Relaxed structures: BaCu

The amount of Pd in BaCu was varied, by putting it in place of one Cu atom (site 2 of 2) in cells of 32 and 8 atoms. In each cell the atoms and the lattice relaxed.

Pd substituting for Cu (site 2 of 2) in BaCu (P63/mmc), 6.25% Pd, relaxed in PBE:
{"group": "P-6m2", "cell": {"a": 8.992, "c": 16.522}, "sites": [["Ba", "2h", "1/3", "2/3", 0.3739], ["Ba", "2i", "2/3", "1/3", 0.125], ["Ba", "6n", 0.1666, 0.3333, 0.1248], ["Ba", "6n", 0.3306, 0.1653, 0.3748], ["Cu", "1a", 0, 0, 0], ["Cu", "1c", "1/3", "2/3", 0], ["Cu", "1f", "2/3", "1/3", 0.5], ["Cu", "3j", 0.3335, 0.1668, 0], ["Cu", "3j", 0.5001, 0.0001, 0], ["Cu", "3k", 0.1707, 0.3414, 0.5], ["Cu", "3k", 0.5002, 0.0003, 0.5], ["Pd", "1b", 0, 0, 0.5]]}

Pd substituting for Cu (site 2 of 2) in BaCu (P63/mmc), 25% Pd, relaxed in PBE (doubtful):
8
Lattice="4.5256 0 0 -2.2628 3.9193 0 0 0 16.5693" pbc="T T T"
Ba 0 2.613 2.086
Cu 0 0 4.142
Cu 2.263 1.306 4.142
Ba 0 2.613 6.199
Ba 2.263 1.306 10.384
Pd 0 0 12.427
Cu 0 2.613 12.427
Ba 2.263 1.306 14.47
